Relaxed structures: LaGaO3

In LaGaO3, every La atom was replaced by Sc, Y or Lu. Each began in the structure of LaGaO3, and the atoms and the lattice relaxed within its symmetry.

ScGaO3 (R-3c), unstable to distortion according to a learned potential, relaxed in r2SCAN (our DFT code):
{"group": "R-3c", "cell": {"a": 5.268, "c": 12.825}, "sites": [["Ga", "6b", 0, 0, 0], ["O", "18e", 0, 0.3817, 0.25], ["Sc", "6a", 0, 0, 0.25]]}

ScGaO3 (R-3c), unstable to distortion according to a learned potential, relaxed in WC (GPAW):
{"group": "R-3c", "cell": {"a": 5.31, "c": 12.882}, "sites": [["Ga", "6b", 0, 0, 0], ["O", "18e", 0, 0.3767, 0.25], ["Sc", "6a", 0, 0, 0.25]]}

ScGaO3 (R-3c), unstable to distortion according to a learned potential, relaxed in MS0 (VASP):
{"group": "R-3c", "cell": {"a": 5.3, "c": 12.814}, "sites": [["Ga", "6b", 0, 0, 0], ["O", "18e", 0, 0.3842, 0.25], ["Sc", "6a", 0, 0, 0.25]]}

ScGaO3 (R-3c), unstable to distortion according to a learned potential, relaxed in HSE06 (our DFT code):
{"group": "R-3c", "cell": {"a": 5.261, "c": 12.868}, "sites": [["Ga", "6b", 0, 0, 0], ["O", "18e", 0, 0.3806, 0.25], ["Sc", "6a", 0, 0, 0.25]]}

ScGaO3 (R-3c), unstable to distortion according to a learned potential, relaxed in HISS (our DFT code):
{"group": "R-3c", "cell": {"a": 5.24, "c": 12.791}, "sites": [["Ga", "6b", 0, 0, 0], ["O", "18e", 0, 0.382, 0.25], ["Sc", "6a", 0, 0, 0.25]]}

YGaO3 (R-3c), unstable to distortion according to a learned potential, relaxed in MS0 (VASP):
{"group": "R-3c", "cell": {"a": 5.44, "c": 12.91}, "sites": [["Ga", "6b", 0, 0, 0], ["O", "18e", 0, 0.4059, 0.25], ["Y", "6a", 0, 0, 0.25]]}

YGaO3 (R-3c), unstable to distortion according to a learned potential, relaxed in HISS (our DFT code):
{"group": "R-3c", "cell": {"a": 5.395, "c": 12.83}, "sites": [["Ga", "6b", 0, 0, 0], ["O", "18e", 0, 0.409, 0.25], ["Y", "6a", 0, 0, 0.25]]}

LuGaO3 (R-3c), unstable to distortion according to a learned potential, relaxed in r2SCAN (our DFT code):
{"group": "R-3c", "cell": {"a": 5.387, "c": 12.791}, "sites": [["Ga", "6b", 0, 0, 0], ["Lu", "6a", 0, 0, 0.25], ["O", "18e", 0, 0.4004, 0.25]]}

LuGaO3 (R-3c), unstable to distortion according to a learned potential, relaxed in WC (GPAW):
{"group": "R-3c", "cell": {"a": 5.436, "c": 12.834}, "sites": [["Ga", "6b", 0, 0, 0], ["Lu", "6a", 0, 0, 0.25], ["O", "18e", 0, 0.3957, 0.25]]}

LuGaO3 (R-3c), unstable to distortion according to a learned potential, relaxed in MS0 (VASP):
{"group": "R-3c", "cell": {"a": 5.398, "c": 12.775}, "sites": [["Ga", "6b", 0, 0, 0], ["Lu", "6a", 0, 0, 0.25], ["O", "18e", 0, 0.3986, 0.25]]}

LuGaO3 (R-3c), unstable to distortion according to a learned potential, relaxed in HISS (our DFT code):
{"group": "R-3c", "cell": {"a": 5.365, "c": 12.758}, "sites": [["Ga", "6b", 0, 0, 0], ["Lu", "6a", 0, 0, 0.25], ["O", "18e", 0, 0.4023, 0.25]]}

YGaO3 (R-3c), held on the lattice of LaGaO3, relaxed in r2SCAN (our DFT code):
{"group": "R-3c", "cell": {"a": 5.531, "c": 13.35}, "sites": [["Ga", "6b", 0, 0, 0], ["O", "18e", 0, 0.4053, 0.25], ["Y", "6a", 0, 0, 0.25]]}

YGaO3 (R-3c), held on the lattice of LaGaO3, relaxed in PBEsol (our DFT code):
{"group": "R-3c", "cell": {"a": 5.523, "c": 13.273}, "sites": [["Ga", "6b", 0, 0, 0], ["O", "18e", 0, 0.403, 0.25], ["Y", "6a", 0, 0, 0.25]]}

YGaO3 (R-3c), held on the lattice of LaGaO3, relaxed in WC (GPAW):
{"group": "R-3c", "cell": {"a": 5.567, "c": 13.331}, "sites": [["Ga", "6b", 0, 0, 0], ["O", "18e", 0, 0.3991, 0.25], ["Y", "6a", 0, 0, 0.25]]}

YGaO3 (R-3c), held on the lattice of LaGaO3, relaxed in MS0 (VASP):
{"group": "R-3c", "cell": {"a": 5.545, "c": 13.376}, "sites": [["Ga", "6b", 0, 0, 0], ["O", "18e", 0, 0.4027, 0.25], ["Y", "6a", 0, 0, 0.25]]}

YGaO3 (R-3c), held on the lattice of LaGaO3, relaxed in HSE06 (our DFT code):
{"group": "R-3c", "cell": {"a": 5.526, "c": 13.319}, "sites": [["Ga", "6b", 0, 0, 0], ["O", "18e", 0, 0.4036, 0.25], ["Y", "6a", 0, 0, 0.25]]}

YGaO3 (R-3c), held on the lattice of LaGaO3, relaxed in HISS (our DFT code):
{"group": "R-3c", "cell": {"a": 5.501, "c": 13.27}, "sites": [["Ga", "6b", 0, 0, 0], ["O", "18e", 0, 0.4059, 0.25], ["Y", "6a", 0, 0, 0.25]]}
